Relaxed structures: InAlP2

Films of InAlP2 were cut with (010) or (110) faces. Each has the bulk's composition, and bare surfaces. Indices refer to the conventional cell of the ordered crystal (Pmc21). The in-plane lattice was held at the bulk's, and all atoms relaxed.

The (010) surface of InAlP2 (Pmc21), 13.8 Å film, relaxed in PBEsol (VASP):
16
Lattice="6.5754 0 0 0 3.9966 0 0 0 24.4717" pbc="T T F"
P 0.605 0 6.307
In 2.927 0 7.033
Al 0.1 1.998 7.522
P 4.262 1.998 7.743
P 0.958 1.998 9.762
Al 3.334 1.998 9.949
In 0.051 0 11.006
P 4.07 0 11.021
P 0.783 0 13.451
In 3.339 0 13.465
Al 0.047 1.998 14.522
P 4.246 1.998 14.71
P 0.974 1.998 16.729
Al 3.387 1.998 16.95
In 6.215 0 17.439
P 3.892 0 18.165

The (110) surface of InAlP2 (Pmc21), 10.4 Å film, relaxed in PBEsol (VASP):
24
Lattice="6.5754 0 0 0 7.994 0 0 0 21.1667" pbc="T T F"
P 4.152 1.876 6.312
P 3.904 6.102 6.314
In 6.236 6.032 7.013
Al 6.251 1.968 7.163
Al 3.42 0.036 7.6
P 0.987 0.086 7.612
In 3.397 3.949 7.567
P 0.809 3.924 7.801
P 4.075 0.087 9.918
In 0.06 0.025 10.043
P 4.259 3.901 9.996
Al 0.063 3.972 10.081
Al 3.351 2.021 11.085
In 3.348 5.968 11.124
P 0.971 2.092 11.17
P 0.787 5.906 11.249
P 4.097 2.069 13.366
In 0.109 2.045 13.6
P 4.275 5.907 13.554
Al 0.132 5.958 13.567
Al 2.963 4.025 14.004
In 2.948 7.955 14.154
P 0.864 4.117 14.855
P 0.616 7.886 14.853
